Crystal record: CNF (P41)

The starting structure is that of SiO2 (P4_12_12), with O replaced by equal parts of N and F and Si replaced by C in one ordered arrangement.

Structure relaxed by PBE+D3(BJ) in the program VASP. Also run on that structure: the hybrid HSE06@PBE (GPAW) and r2SCAN+rVV10 (VASP). Relaxed separately: the machine-learned potential SevenNet-0+D3(BJ).

Computing times, on virtual CPUs of a shared server
Method | k-points | One run
PBE+D3(BJ) (VASP) | 5×5×3 | not given
r2SCAN+rVV10 (VASP) | 5×5×3 | not given
HSE06@PBE (GPAW) | 3×3×2 | 92 s on 2 CPUs
SevenNet-0+D3(BJ) | n/a | under 1 s on 1 CPU
One run is the wall time to compute the 12-atom cell from scratch, at fixed geometry with those k-points, plus any analysis of its bands, orbitals and charges, which differs between methods.

A machine-learned potential finds that this structure, once disturbed, distorts and gains at least 21 meV per atom. The HSE06@PBE k-mesh misses a band edge, which was reached by a step of 0.19 eV along the PBE+D3(BJ) bands. The formation energy's elemental references include diamond-cubic C.

Property | Method and value
Band gap (eV) | PBE+D3(BJ) gives 4.97, HSE06@PBE gives 6.62, r2SCAN+rVV10 gives 5.46
Formation energy (eV/atom) | PBE+D3(BJ) gives −0.562, SevenNet-0+D3(BJ) gives −0.554
Volume per atom (Å³) | PBE+D3(BJ) gives 13.23, SevenNet-0+D3(BJ) gives 12.73

In PBE+D3(BJ) the gap is indirect; the valence edge is mainly N p; the conduction edge is mainly C p and N p. Local-orbital LDA in the program CP2K disagrees on the volume per atom, giving 11.52 Å³.

At 0 K, SevenNet-0+D3(BJ) finds it unstable against strain.

The crystal is tetragonal, P41 (No. 76), with a = 4.297 Å, c = 8.596 Å. Its sites are C 4a (0.351, 0.489, 0.299); N 4a (0.349, 0.514, 0.456); F 4a (0.135, 0.286, 0.245). C has 1 F at 1.36 and 2 N at 1.27 to 1.35 Å.